Relaxed structures: Na3ScF6

In Na3ScF6, every Sc atom was replaced by Y, In or Lu. Each began in the structure of Na3ScF6, and the atoms and the lattice relaxed within its symmetry.

Na3ScF6 (P21/c), relaxed in r2SCAN (VASP):
{"group": "P2_1/c", "cell": {"a": 5.516, "b": 5.782, "c": 9.643, "beta": 123.7}, "sites": [["F", "4e", 0.1022, 0.0673, 0.233], ["F", "4e", 0.2528, 0.7122, 0.0803], ["F", "4e", 0.3558, 0.1804, 0.0569], ["Na", "2d", 0.5, 0, 0.5], ["Na", "4e", 0.2794, 0.0624, 0.759], ["Sc", "2a", 0, 0, 0]]}

Na3ScF6 (P21/c), relaxed in PBE (SIESTA):
{"group": "P2_1/c", "cell": {"a": 5.669, "b": 5.9, "c": 9.942, "beta": 123.95}, "sites": [["F", "4e", 0.1024, 0.0679, 0.2282], ["F", "4e", 0.2524, 0.7182, 0.0799], ["F", "4e", 0.346, 0.181, 0.0538], ["Na", "2d", 0.5, 0, 0.5], ["Na", "4e", 0.2779, 0.0554, 0.7589], ["Sc", "2a", 0, 0, 0]]}

Na3YF6 (P21/c), relaxed in PBEsol (VASP):
{"group": "P2_1/c", "cell": {"a": 5.756, "b": 5.898, "c": 10.027, "beta": 123.32}, "sites": [["F", "4e", 0.1007, 0.0885, 0.236], ["F", "4e", 0.2685, 0.7041, 0.0923], ["F", "4e", 0.3654, 0.1765, 0.0486], ["Na", "2d", 0.5, 0, 0.5], ["Na", "4e", 0.2831, 0.0502, 0.7712], ["Y", "2a", 0, 0, 0]]}

Na3YF6 (P21/c), relaxed in PBE (SIESTA):
{"group": "P2_1/c", "cell": {"a": 5.869, "b": 5.98, "c": 10.257, "beta": 123.33}, "sites": [["F", "4e", 0.1001, 0.0914, 0.233], ["F", "4e", 0.2706, 0.7066, 0.0944], ["F", "4e", 0.3609, 0.1759, 0.0447], ["Na", "2d", 0.5, 0, 0.5], ["Na", "4e", 0.2845, 0.0465, 0.7739], ["Y", "2a", 0, 0, 0]]}

Na3InF6 (P21/c), relaxed in r2SCAN (VASP):
{"group": "P2_1/c", "cell": {"a": 5.589, "b": 5.83, "c": 9.711, "beta": 123.47}, "sites": [["F", "4e", 0.1024, 0.0761, 0.237], ["F", "4e", 0.2612, 0.7081, 0.0855], ["F", "4e", 0.3619, 0.1799, 0.0542], ["In", "2a", 0, 0, 0], ["Na", "2d", 0.5, 0, 0.5], ["Na", "4e", 0.2826, 0.0588, 0.7643]]}

Na3InF6 (P21/c), relaxed in PBEsol (VASP):
{"group": "P2_1/c", "cell": {"a": 5.642, "b": 5.868, "c": 9.85, "beta": 123.68}, "sites": [["F", "4e", 0.103, 0.0764, 0.2345], ["F", "4e", 0.2599, 0.7099, 0.085], ["F", "4e", 0.3589, 0.1797, 0.0533], ["In", "2a", 0, 0, 0], ["Na", "2d", 0.5, 0, 0.5], ["Na", "4e", 0.2798, 0.0561, 0.7636]]}

Na3InF6 (P21/c), relaxed in PBE (SIESTA):
{"group": "P2_1/c", "cell": {"a": 5.761, "b": 5.967, "c": 10.054, "beta": 123.58}, "sites": [["F", "4e", 0.1026, 0.0823, 0.2327], ["F", "4e", 0.2653, 0.7121, 0.0896], ["F", "4e", 0.3553, 0.1778, 0.0474], ["In", "2a", 0, 0, 0], ["Na", "2d", 0.5, 0, 0.5], ["Na", "4e", 0.2832, 0.0526, 0.7696]]}

Na3LuF6 (P21/c), relaxed in PBEsol (VASP):
{"group": "P2_1/c", "cell": {"a": 5.708, "b": 5.889, "c": 9.963, "beta": 123.44}, "sites": [["F", "4e", 0.1022, 0.0836, 0.2353], ["F", "4e", 0.2638, 0.706, 0.0893], ["F", "4e", 0.3631, 0.1776, 0.0503], ["Lu", "2a", 0, 0, 0], ["Na", "2d", 0.5, 0, 0.5], ["Na", "4e", 0.2816, 0.0521, 0.7683]]}

Na3LuF6 (P21/c), relaxed in PBE (SIESTA):
{"group": "P2_1/c", "cell": {"a": 5.836, "b": 5.968, "c": 10.19, "beta": 123.58}, "sites": [["F", "4e", 0.1038, 0.0883, 0.2326], ["F", "4e", 0.2657, 0.7083, 0.0921], ["F", "4e", 0.3569, 0.1749, 0.0433], ["Lu", "2a", 0, 0, 0], ["Na", "2d", 0.5, 0, 0.5], ["Na", "4e", 0.2819, 0.0467, 0.7735]]}

Na3LuF6 (P21/c), held on the lattice of Na3ScF6, relaxed in r2SCAN (VASP):
{"group": "P2_1/c", "cell": {"a": 5.516, "b": 5.784, "c": 9.646, "beta": 123.73}, "sites": [["F", "4e", 0.098, 0.0772, 0.2424], ["F", "4e", 0.2626, 0.6974, 0.0848], ["F", "4e", 0.3802, 0.1827, 0.0644], ["Lu", "2a", 0, 0, 0], ["Na", "2d", 0.5, 0, 0.5], ["Na", "4e", 0.2808, 0.0662, 0.7591]]}

Na3LuF6 (P21/c), held on the lattice of Na3ScF6, relaxed in PBEsol (VASP):
{"group": "P2_1/c", "cell": {"a": 5.573, "b": 5.813, "c": 9.749, "beta": 123.89}, "sites": [["F", "4e", 0.0998, 0.0774, 0.2399], ["F", "4e", 0.261, 0.6999, 0.0845], ["F", "4e", 0.3748, 0.1819, 0.0619], ["Lu", "2a", 0, 0, 0], ["Na", "2d", 0.5, 0, 0.5], ["Na", "4e", 0.2782, 0.0619, 0.7595]]}

Na3LuF6 (P21/c), held on the lattice of Na3ScF6, relaxed in PBE (SIESTA):
{"group": "P2_1/c", "cell": {"a": 5.679, "b": 5.899, "c": 9.922, "beta": 123.92}, "sites": [["F", "4e", 0.0983, 0.0777, 0.2383], ["F", "4e", 0.2622, 0.7025, 0.0846], ["F", "4e", 0.371, 0.183, 0.0622], ["Lu", "2a", 0, 0, 0], ["Na", "2d", 0.5, 0, 0.5], ["Na", "4e", 0.2789, 0.0614, 0.7594]]}
